Relaxed structures: MgNb2O6

Films of MgNb2O6 with (100) faces were cut to different thicknesses. Each has the bulk's composition, and bare surfaces. The in-plane lattice was held at the bulk's, and all atoms relaxed.

The (100) surface of MgNb2O6 (P-421m), 4.8 Å film, relaxed in PBE (VASP):
18
Lattice="4.7589 0 0 0 9.3749 0 0 0 17.3009" pbc="T T F"
O 4.066 1.666 6.226
O 0.177 4.648 6.581
O 4.672 7.679 6.551
Mg 4.345 0.043 7.448
Nb 4.477 2.928 7.422
Nb 4.573 6.232 7.614
O 2.787 6.107 8.123
O 2.796 3.333 8.155
O 0.467 1.617 8.587
O 2.846 9.143 8.714
O 0.416 7.427 9.146
O 0.407 4.653 9.178
Nb 2.193 4.528 9.687
Mg 1.966 1.342 9.852
Nb 2.097 7.831 9.879
O 2.292 3.081 10.75
O 2.557 6.112 10.72
O 1.686 9.093 11.074

The (100) surface of MgNb2O6 (P-421m), 7.1 Å film, relaxed in PBE (VASP):
27
Lattice="4.7589 0 0 0 9.3749 0 0 0 19.6803" pbc="T T F"
O 4.203 7.587 6.443
O 3.888 1.577 6.472
O 4.396 4.571 6.451
Nb 4.613 2.868 7.456
Nb 4.633 6.192 7.498
Mg 4.734 9.277 7.481
O 1.086 1.649 8.19
O 1.133 4.734 8.399
O 1.108 7.552 8.36
O 3.384 3.106 8.934
O 3.351 6.115 8.889
O 3.383 9.208 8.969
Mg 2.358 1.46 9.84
Nb 2.358 4.506 9.84
Nb 2.358 7.941 9.84
O 1.331 3.106 10.746
O 1.333 9.208 10.711
O 1.365 6.115 10.791
O 3.582 4.734 11.281
O 3.608 7.552 11.32
O 3.63 1.649 11.49
Nb 0.102 2.868 12.225
Nb 0.083 6.192 12.183
Mg 4.74 9.277 12.199
O 0.827 1.577 13.208
O 0.319 4.571 13.229
O 0.513 7.587 13.238

The (100) surface of MgNb2O6 (P-421m), 9.5 Å film, relaxed in PBE (VASP):
36
Lattice="4.7589 0 0 0 9.3749 0 0 0 22.0597" pbc="T T F"
O 4.307 4.58 6.441
O 4.091 7.581 6.416
O 3.776 1.588 6.471
Mg 4.62 9.299 7.427
Nb 4.504 2.872 7.475
Nb 4.552 6.192 7.459
O 0.974 1.631 8.19
O 1.034 7.563 8.317
O 1.064 4.668 8.392
O 3.304 3.136 8.931
O 3.307 6.13 8.864
O 3.288 9.19 8.919
Mg 2.268 1.487 9.794
Nb 2.248 7.938 9.778
Nb 2.183 4.56 9.878
O 1.301 9.192 10.717
O 1.33 3.164 10.802
O 1.43 6.115 10.77
O 3.681 1.568 11.342
O 3.81 4.645 11.29
O 3.71 7.596 11.257
Nb 4.562 6.2 12.181
Nb 4.627 2.821 12.282
Mg 4.647 9.272 12.266
O 0.908 1.57 13.141
O 0.924 7.624 13.128
O 0.927 4.629 13.195
O 3.414 3.197 13.743
O 3.443 6.091 13.667
O 3.354 9.129 13.869
Mg 2.24 1.46 14.633
Nb 2.173 4.567 14.601
Nb 2.125 7.888 14.585
O 1.712 3.178 15.644
O 1.928 6.18 15.618
O 1.397 9.172 15.588
